Relaxed structures: HfSSe

In HfSSe, one Hf atom in 8 (next to 6 S) was replaced by Ge or Zr. All runs used one cell of 24 atoms, in which the atoms and the lattice relaxed.

Ge substituting for Hf (next to 6 S) in HfSSe (P-3m1), 1 in 8, spin-polarized, relaxed in r2SCAN+D3(BJ) (VASP):
{"group": "P-3m1", "cell": {"a": 7.33, "c": 12.059}, "sites": [["Ge", "1a", 0, 0, 0], ["Hf", "1b", 0, 0, 0.5], ["Hf", "3e", 0, 0.5, 0], ["Hf", "3f", 0, 0.5, 0.5], ["S", "2d", "1/3", "2/3", 0.883], ["S", "6i", 0.1616, 0.3231, 0.1141], ["Se", "2d", "1/3", "2/3", 0.3677], ["Se", "6i", 0.1667, 0.3335, 0.6317]]}

Ge substituting for Hf (next to 6 S) in HfSSe (P-3m1), 1 in 8, spin-polarized, relaxed in PBE+D3(BJ) (VASP):
{"group": "P-3m1", "cell": {"a": 7.29, "c": 11.821}, "sites": [["Ge", "1a", 0, 0, 0], ["Hf", "1b", 0, 0, 0.5], ["Hf", "3e", 0, 0.5, 0], ["Hf", "3f", 0, 0.5, 0.5], ["S", "2d", "1/3", "2/3", 0.8786], ["S", "6i", 0.1625, 0.325, 0.1182], ["Se", "2d", "1/3", "2/3", 0.3626], ["Se", "6i", 0.1667, 0.3334, 0.6367]]}

Zr substituting for Hf (next to 6 S) in HfSSe (P-3m1), 1 in 8, relaxed in r2SCAN+D3(BJ) (VASP):
{"group": "P-3m1", "cell": {"a": 7.384, "c": 12.054}, "sites": [["Hf", "1b", 0, 0, 0.5], ["Hf", "3e", 0, 0.5, 0], ["Hf", "3f", 0, 0.5, 0.5], ["S", "2d", "1/3", "2/3", 0.8836], ["S", "6i", 0.1683, 0.3366, 0.1169], ["Se", "2d", "1/3", "2/3", 0.3694], ["Se", "6i", 0.1667, 0.3333, 0.6307], ["Zr", "1a", 0, 0, 0]]}

Zr substituting for Hf (next to 6 S) in HfSSe (P-3m1), 1 in 8, relaxed in PBE+D3(BJ) (VASP):
{"group": "P-3m1", "cell": {"a": 7.333, "c": 11.817}, "sites": [["Hf", "1b", 0, 0, 0.5], ["Hf", "3e", 0, 0.5, 0], ["Hf", "3f", 0, 0.5, 0.5], ["S", "2d", "1/3", "2/3", 0.8795], ["S", "6i", 0.168, 0.336, 0.121], ["Se", "2d", "1/3", "2/3", 0.3644], ["Se", "6i", 0.1667, 0.3333, 0.6356], ["Zr", "1a", 0, 0, 0]]}
